Relaxed structures: Hf2TiC3

Films of Hf2TiC3 with (10-10) faces were cut to different thicknesses. Each has the bulk's composition, and bare surfaces. Indices refer to the conventional cell of the ordered crystal (P-3m1). On the cubic axes of the simpler crystal in which Ti and Hf aren't told apart, (10-10) is of the type {211}. The in-plane lattice was held at the bulk's, and all atoms relaxed.

Hf2TiC3 (P-3m1), relaxed in PBEsol (GPAW):
{"group": "P-3m1", "cell": {"a": 3.201, "c": 7.803}, "sites": [["C", "1a", 0, 0, 0], ["C", "2d", "1/3", "2/3", 0.6552], ["Hf", "2d", "1/3", "2/3", 0.1726], ["Ti", "1b", 0, 0, 0.5]]}

The (10-10) surface of Hf2TiC3 (P-3m1), 5.5 Å film, relaxed in PBEsol (GPAW):
12
Lattice="3.2011 0 0 0 7.8027 0 0 0 17.6205" pbc="T T F"
Hf 0 1.438 6.733
C 0 4.773 6.715
C 1.601 0.188 7.356
Ti 1.601 3.911 7.527
Hf 0 6.437 8.115
C 0 2.585 8.502
C 1.601 5.218 9.118
Hf 1.601 1.365 9.505
Ti 0 3.892 10.093
C 0 7.615 10.264
C 1.601 3.03 10.905
Hf 1.601 6.364 10.888

The (10-10) surface of Hf2TiC3 (P-3m1), 8.3 Å film, relaxed in PBEsol (GPAW):
18
Lattice="3.2011 0 0 0 7.8027 0 0 0 20.3928" pbc="T T F"
Hf 0 1.393 6.654
C 0 4.807 6.744
C 1.601 0.14 7.297
Ti 1.601 3.903 7.607
Hf 0 6.442 8.201
C 0 2.627 8.403
C 1.601 5.142 9.239
Hf 1.601 1.331 9.356
C 0 0 10.196
Ti 0 3.901 10.196
Hf 1.601 6.471 11.036
C 1.601 2.661 11.154
C 0 5.175 11.99
Hf 0 1.361 12.192
Ti 1.601 3.9 12.785
C 1.601 7.663 13.095
C 0 2.996 13.649
Hf 0 6.409 13.739

The (10-10) surface of Hf2TiC3 (P-3m1), 11.1 Å film, relaxed in PBEsol (GPAW):
24
Lattice="3.2011 0 0 0 7.8027 0 0 0 23.1651" pbc="T T F"
Hf 0 1.384 6.645
C 0 4.812 6.751
C 1.601 0.14 7.294
Ti 1.601 3.914 7.618
Hf 0 6.443 8.232
C 0 2.626 8.391
Hf 1.601 1.337 9.328
C 1.601 5.148 9.251
C 0 7.781 10.174
Ti 0 3.896 10.266
C 1.601 2.692 11.131
Hf 1.601 6.471 11.074
C 0 5.11 12.034
Hf 0 1.332 12.091
Ti 1.601 3.907 12.899
C 1.601 0.022 12.991
Hf 0 6.466 13.837
C 0 2.655 13.914
C 1.601 5.177 14.774
Hf 1.601 1.36 14.933
Ti 0 3.889 15.547
C 0 7.662 15.871
C 1.601 2.99 16.414
Hf 1.601 6.419 16.52
